Computed properties of AuGaSe2 (Ibam)

This crystal was derived from AgBSe2 (C2/c) by replacing B by Ga, then replacing Ag by Au.

Method
r2SCAN+D3(BJ): meta-GGA DFT (VASP), gave the structure
HSE06+D3: hybrid DFT (VASP), relaxed for itself
rev-vdW-DF2: plane-wave DFT (VASP), relaxed for itself
PET-OMat-S+D3(BJ): machine-learned potential, relaxed for itself

Computing times, on virtual CPUs of a shared Intel Xeon server
Method | k-points | One run
r2SCAN+D3(BJ) (VASP) | 6×6×6 | not given
r2SCAN+D3(BJ) (GPAW) | 6×6×6 | 2.8 min on 8 CPUs
rev-vdW-DF2 (VASP) | 6×6×6 | not given
SCAN (GPAW) | 6×6×6 | 4 min on 4 CPUs
mTASK (VASP) | 6×6×6 | not given
HSE06+D3 (VASP) | 3×3×3 | not given
sX-LDA (VASP) | 3×3×3 | not given
PET-OMat-S+D3(BJ) | n/a | under 1 s on 1 CPU
One run is the wall time to compute the 8-atom cell from scratch, at fixed geometry with those k-points, plus any analysis of its bands, orbitals and charges, which differs between methods. Semilocal runs correct the energies, forces and stresses of HSE06+D3 (VASP) and sX-LDA (VASP) for a coarse k-mesh, and a single run's time leaves them out.

A machine-learned potential finds that this structure, once disturbed, distorts and gains at least 170 meV per atom. HSE06+D3 (VASP): In tests on layered crystals, this functional mostly had a layer's own lattice within 1%, but put the layers 2 to 3% too far apart. The HSE06+D3 k-mesh is coarse, which can put its gap about 0.05 eV off.

Structure
Orthorhombic, Ibam (No. 72), with a = 6.024 Å, b = 10.323 Å, c = 5.902 Å
Ga 4b (0, 1/2, 1/4)
Se 8j (0.296, 0.1462, 0)
Au 4a (0, 0, 1/4)

Stability
At 0 K, PET-OMat-S+D3(BJ) finds it unstable, with imaginary vibration at the zone centre (down to 46i cm⁻¹).

Properties
Property | r2SCAN+D3(BJ) | HSE06+D3 | rev-vdW-DF2 | PET-OMat-S+D3(BJ)
Band gap (eV) | 0.94 | 1.57 | 0.39 | n/a
Formation energy (eV/atom) | −0.251 | n/a | −0.179 | −0.199
Volume per atom (Å³) | 22.94 | 23.45 | 23.03 | 22.17
Harmonic-mean electron mass (m_e) | 0.157 | 0.176 | 0.091 | n/a
Harmonic-mean hole mass (m_e) | n/a | 0.34 | 0.17 | n/a

In r2SCAN+D3(BJ) the valence edge is mainly Se p and Au d; the conduction edge is mainly Se p, Se s and Au s.